Relaxed structures: La2Mn3Ir3Ge4

Biaxial strain was applied to La2Mn3Ir3Ge4 in the (001) plane. Positive strain is tensile. Indices refer to the conventional cell of the ordered crystal (P2/m). On the hexagonal axes of the simpler crystal in which Mn and Ir aren't told apart, (001) is of the type {10-10}. The atoms and the rest of the lattice relaxed, so that the only stress is the imposed one.

La2Mn3Ir3Ge4 (P2/m), -1.5% biaxial strain in the (001) plane, spin-polarized, relaxed in PBEsol:
{"group": "P2/m", "cell": {"a": 5.382, "b": 7.559, "c": 5.529, "beta": 118.29}, "sites": [["Ge", "4o", 0.3326, 0.2464, 0.6586], ["Ir", "1d", 0.5, 0, 0], ["Ir", "1e", 0.5, 0.5, 0], ["Ir", "1f", 0, 0.5, 0.5], ["La", "2i", 0, 0.2526, 0], ["Mn", "1c", 0, 0, 0.5], ["Mn", "1g", 0.5, 0, 0.5], ["Mn", "1h", 0.5, 0.5, 0.5]]}

La2Mn3Ir3Ge4 (P2/m), -0.75% biaxial strain in the (001) plane, spin-polarized, relaxed in PBEsol:
{"group": "P2/m", "cell": {"a": 5.423, "b": 7.616, "c": 5.51, "beta": 118.57}, "sites": [["Ge", "4o", 0.3325, 0.2468, 0.659], ["Ir", "1d", 0.5, 0, 0], ["Ir", "1e", 0.5, 0.5, 0], ["Ir", "1f", 0, 0.5, 0.5], ["La", "2i", 0, 0.2531, 0], ["Mn", "1c", 0, 0, 0.5], ["Mn", "1g", 0.5, 0, 0.5], ["Mn", "1h", 0.5, 0.5, 0.5]]}

La2Mn3Ir3Ge4 (P2/m), +0.75% biaxial strain in the (001) plane, spin-polarized, relaxed in PBEsol:
{"group": "P2/m", "cell": {"a": 5.475, "b": 7.731, "c": 5.505, "beta": 119.09}, "sites": [["Ge", "4o", 0.3394, 0.2475, 0.6679], ["Ir", "1c", 0, 0, 0.5], ["Ir", "1e", 0.5, 0.5, 0], ["Ir", "1f", 0, 0.5, 0.5], ["La", "2i", 0, 0.254, 0], ["Mn", "1d", 0.5, 0, 0], ["Mn", "1g", 0.5, 0, 0.5], ["Mn", "1h", 0.5, 0.5, 0.5]]}

La2Mn3Ir3Ge4 (P2/m), +1.5% biaxial strain in the (001) plane, spin-polarized, relaxed in PBEsol:
{"group": "P2/m", "cell": {"a": 5.458, "b": 7.789, "c": 5.546, "beta": 119.35}, "sites": [["Ge", "4o", 0.3384, 0.2479, 0.6678], ["Ir", "1c", 0, 0, 0.5], ["Ir", "1e", 0.5, 0.5, 0], ["Ir", "1f", 0, 0.5, 0.5], ["La", "2i", 0, 0.2545, 0], ["Mn", "1d", 0.5, 0, 0], ["Mn", "1g", 0.5, 0, 0.5], ["Mn", "1h", 0.5, 0.5, 0.5]]}

La2Mn3Ir3Ge4 (P2/m), +1.5% biaxial strain in the (001) plane, other dimensions held, spin-polarized, relaxed in PBEsol:
{"group": "P2/m", "cell": {"a": 5.511, "b": 7.789, "c": 5.546, "beta": 119.2}, "sites": [["Ge", "4o", 0.3381, 0.2478, 0.668], ["Ir", "1c", 0, 0, 0.5], ["Ir", "1e", 0.5, 0.5, 0], ["Ir", "1f", 0, 0.5, 0.5], ["La", "2i", 0, 0.2545, 0], ["Mn", "1d", 0.5, 0, 0], ["Mn", "1g", 0.5, 0, 0.5], ["Mn", "1h", 0.5, 0.5, 0.5]]}
